Relaxed structures: TiCo2

In TiCo2, one Ti atom in 8 was replaced by K or Ba. All runs used one cell of 24 atoms, in which the atoms and the lattice relaxed.

TiCo2 (Fd-3m), relaxed in vdW-DF2 (VASP):
{"group": "Fd-3m", "origin": 2, "cell": {"a": 6.756}, "sites": [["Co", "16c", 0, 0, 0], ["Ti", "8b", 0.125, 0.125, 0.625]]}

K substituting for Ti in TiCo2 (Fd-3m), 1 in 8, relaxed in r2SCAN (our DFT code):
{"group": "P-43m", "cell": {"a": 6.66}, "sites": [["Co", "4e", 0.1234, 0.1234, 0.8766], ["Co", "12i", 0.1074, 0.3652, 0.6348], ["K", "1b", 0.5, 0.5, 0.5], ["Ti", "3d", 0, 0, 0.5], ["Ti", "4e", 0.2423, 0.2423, 0.2423]]}

K substituting for Ti in TiCo2 (Fd-3m), 1 in 8, relaxed in PBEsol (our DFT code):
{"group": "P-43m", "cell": {"a": 6.627}, "sites": [["Co", "4e", 0.1234, 0.1234, 0.8766], ["Co", "12i", 0.1089, 0.3659, 0.6341], ["K", "1b", 0.5, 0.5, 0.5], ["Ti", "3d", 0, 0, 0.5], ["Ti", "4e", 0.2437, 0.2437, 0.2437]]}

K substituting for Ti in TiCo2 (Fd-3m), 1 in 8, relaxed in vdW-DF2 (VASP):
{"group": "P-43m", "cell": {"a": 6.863}, "sites": [["Co", "4e", 0.1231, 0.1231, 0.8769], ["Co", "12i", 0.1044, 0.3636, 0.6364], ["K", "1b", 0.5, 0.5, 0.5], ["Ti", "3d", 0, 0, 0.5], ["Ti", "4e", 0.2374, 0.2374, 0.2374]]}

K substituting for Ti in TiCo2 (Fd-3m), 1 in 8, relaxed in r2SCAN+SOC (our DFT code):
{"group": "P-43m", "cell": {"a": 6.659}, "sites": [["Co", "4e", 0.1234, 0.1234, 0.8766], ["Co", "12i", 0.1076, 0.3653, 0.6347], ["K", "1b", 0.5, 0.5, 0.5], ["Ti", "3d", 0, 0, 0.5], ["Ti", "4e", 0.2425, 0.2425, 0.2425]]}

K substituting for Ti in TiCo2 (Fd-3m), 1 in 8, relaxed in HSE06 (our DFT code):
{"group": "P-43m", "cell": {"a": 6.652}, "sites": [["Co", "4e", 0.1242, 0.1242, 0.8758], ["Co", "12i", 0.1028, 0.3634, 0.6366], ["K", "1b", 0.5, 0.5, 0.5], ["Ti", "3d", 0, 0, 0.5], ["Ti", "4e", 0.2357, 0.2357, 0.2357]]}

Ba substituting for Ti in TiCo2 (Fd-3m), 1 in 8, relaxed in r2SCAN (our DFT code):
{"group": "P-43m", "cell": {"a": 6.701}, "sites": [["Ba", "1b", 0.5, 0.5, 0.5], ["Co", "4e", 0.1232, 0.1232, 0.8768], ["Co", "12i", 0.1045, 0.3637, 0.6363], ["Ti", "3d", 0, 0, 0.5], ["Ti", "4e", 0.2347, 0.2347, 0.2347]]}

Ba substituting for Ti in TiCo2 (Fd-3m), 1 in 8, relaxed in PBEsol (our DFT code):
{"group": "P-43m", "cell": {"a": 6.662}, "sites": [["Ba", "1b", 0.5, 0.5, 0.5], ["Co", "4e", 0.1231, 0.1231, 0.8769], ["Co", "12i", 0.1065, 0.3645, 0.6355], ["Ti", "3d", 0, 0, 0.5], ["Ti", "4e", 0.2367, 0.2367, 0.2367]]}

Ba substituting for Ti in TiCo2 (Fd-3m), 1 in 8, relaxed in vdW-DF2 (VASP):
{"group": "P-43m", "cell": {"a": 6.926}, "sites": [["Ba", "1b", 0.5, 0.5, 0.5], ["Co", "4e", 0.1226, 0.1226, 0.8774], ["Co", "12i", 0.0991, 0.3608, 0.6392], ["Ti", "3d", 0, 0, 0.5], ["Ti", "4e", 0.2277, 0.2277, 0.2277]]}

Ba substituting for Ti in TiCo2 (Fd-3m), 1 in 8, relaxed in r2SCAN+SOC (our DFT code):
{"group": "P-43m", "cell": {"a": 6.699}, "sites": [["Ba", "1b", 0.5, 0.5, 0.5], ["Co", "4e", 0.1232, 0.1232, 0.8768], ["Co", "12i", 0.1048, 0.3638, 0.6362], ["Ti", "3d", 0, 0, 0.5], ["Ti", "4e", 0.2351, 0.2351, 0.2351]]}

Ba substituting for Ti in TiCo2 (Fd-3m), 1 in 8, relaxed in HSE06 (our DFT code):
{"group": "P-43m", "cell": {"a": 6.688}, "sites": [["Ba", "1b", 0.5, 0.5, 0.5], ["Co", "4e", 0.1243, 0.1243, 0.8757], ["Co", "12i", 0.102, 0.3631, 0.6369], ["Ti", "3d", 0, 0, 0.5], ["Ti", "4e", 0.2278, 0.2278, 0.2278]]}
